Relaxed structures: Co4Pd3Ni3

The amount of In in Co4Pd3Ni3 was varied, by putting it in place of one Pd atom (site 1 of 3) in cells of 40 and 20 atoms. In each cell the atoms and the lattice relaxed.

In substituting for Pd (site 1 of 3) in Co4Pd3Ni3 (P3m1), 8.33% In, spin-polarized, relaxed in PBEsol:
{"group": "P3m1", "cell": {"a": 5.181, "c": 20.631}, "sites": [["Co", "1a", 0, 0, 0.0623], ["Co", "1a", 0, 0, 0.2497], ["Co", "1c", "2/3", "1/3", 0.3411], ["Co", "1c", "2/3", "1/3", 0.7404], ["Co", "3d", 0.0003, 0.5001, 0.0622], ["Co", "3d", 0.1669, 0.3338, 0.7399], ["Co", "3d", 0.1684, 0.3368, 0.3396], ["Co", "3d", 0.5007, 0.0015, 0.2492], ["In", "1a", 0, 0, 0.4506], ["Ni", "1a", 0, 0, 0.6483], ["Ni", "1c", "2/3", "1/3", 0.1548], ["Ni", "1c", "2/3", "1/3", 0.5537], ["Ni", "3d", 0.1667, 0.3334, 0.155], ["Ni", "3d", 0.1703, 0.3406, 0.5553], ["Ni", "3d", 0.5014, 0.0027, 0.6486], ["Pd", "1a", 0, 0, 0.8428], ["Pd", "1c", "2/3", "1/3", 0.9594], ["Pd", "3d", 0, 0.5, 0.843], ["Pd", "3d", 0.1666, 0.3333, 0.9594], ["Pd", "3d", 0.5002, 0.0004, 0.4468]]}

In substituting for Pd (site 1 of 3) in Co4Pd3Ni3 (P3m1), 8.33% In, spin-polarized, relaxed in r2SCAN:
{"group": "P3m1", "cell": {"a": 5.208, "c": 20.893}, "sites": [["Co", "1a", 0, 0, 0.0619], ["Co", "1a", 0, 0, 0.2499], ["Co", "1c", "2/3", "1/3", 0.3411], ["Co", "1c", "2/3", "1/3", 0.7403], ["Co", "3d", 0.1673, 0.3347, 0.3399], ["Co", "3d", 0.1675, 0.335, 0.7397], ["Co", "3d", 0.5, 0.0001, 0.0618], ["Co", "3d", 0.5005, 0.0009, 0.25], ["In", "1a", 0, 0, 0.4523], ["Ni", "1a", 0, 0, 0.648], ["Ni", "1c", "2/3", "1/3", 0.1553], ["Ni", "1c", "2/3", "1/3", 0.5539], ["Ni", "3d", 0.1668, 0.3336, 0.1553], ["Ni", "3d", 0.1715, 0.3429, 0.5558], ["Ni", "3d", 0.5021, 0.0043, 0.6475], ["Pd", "1a", 0, 0, 0.8422], ["Pd", "1c", "2/3", "1/3", 0.9594], ["Pd", "3d", 0.0001, 0.5, 0.8426], ["Pd", "3d", 0.1666, 0.3333, 0.9594], ["Pd", "3d", 0.5002, 0.0004, 0.4465]]}

In substituting for Pd (site 1 of 3) in Co4Pd3Ni3 (P3m1), 16.7% In, spin-polarized, relaxed in PBEsol:
20
Lattice="2.6154 0 0 -1.3077 2.265 0 0 0 40.9813" pbc="T T T"
Co 1.308 0.755 1.212
Ni 0 0 3.115
Co 1.308 0.755 5.039
Co 0 0 6.899
In 1.308 0.755 9.189
Ni 0 0 11.417
Ni 1.308 0.755 13.354
Co 0 0 15.228
Pd 1.308 0.755 17.336
Pd 0 0 19.721
Co 1.308 0.755 21.827
Ni 0 0 23.727
Co 1.308 0.755 25.666
Co 0 0 27.532
Pd 1.308 0.755 29.655
Ni 0 0 31.799
Ni 1.308 0.755 33.717
Co 0 0 35.592
Pd 1.308 0.755 37.7
Pd 0 0 40.086

In substituting for Pd (site 1 of 3) in Co4Pd3Ni3 (P3m1), 16.7% In, spin-polarized, relaxed in r2SCAN:
20
Lattice="2.634 0 0 -1.317 2.2811 0 0 0 41.4031" pbc="T T T"
Co 1.317 0.76 1.205
Ni 0 0 3.137
Co 1.317 0.76 5.097
Co 0 0 6.969
In 1.317 0.76 9.311
Ni 0 0 11.554
Ni 1.317 0.76 13.481
Co 0 0 15.381
Pd 1.317 0.76 17.511
Pd 0 0 19.935
Co 1.317 0.76 22.06
Ni 0 0 23.994
Co 1.317 0.76 25.951
Co 0 0 27.825
Pd 1.317 0.76 29.968
Ni 0 0 32.127
Ni 1.317 0.76 34.044
Co 0 0 35.936
Pd 1.317 0.76 38.062
Pd 0 0 40.486

In substituting for Pd (site 1 of 3) in Co4Pd3Ni3 (P3m1), 16.7% In, spin-polarized, relaxed in HSE06:
20
Lattice="2.7057 0 0 -1.3529 2.3432 0 0 0 42.0378" pbc="T T T"
Co 1.353 0.781 1.219
Ni 0 0 3.161
Co 1.353 0.781 5.176
Co 0 0 7.075
In 1.353 0.781 9.483
Ni 0 0 11.708
Ni 1.353 0.781 13.654
Co 0 0 15.681
Pd 1.353 0.781 17.83
Pd 0 0 20.237
Co 1.353 0.781 22.378
Ni 0 0 24.333
Co 1.353 0.781 26.343
Co 0 0 28.254
Pd 1.353 0.781 30.391
Ni 0 0 32.555
Ni 1.353 0.781 34.551
Co 0 0 36.542
Pd 1.353 0.781 38.699
Pd 0 0 41.108
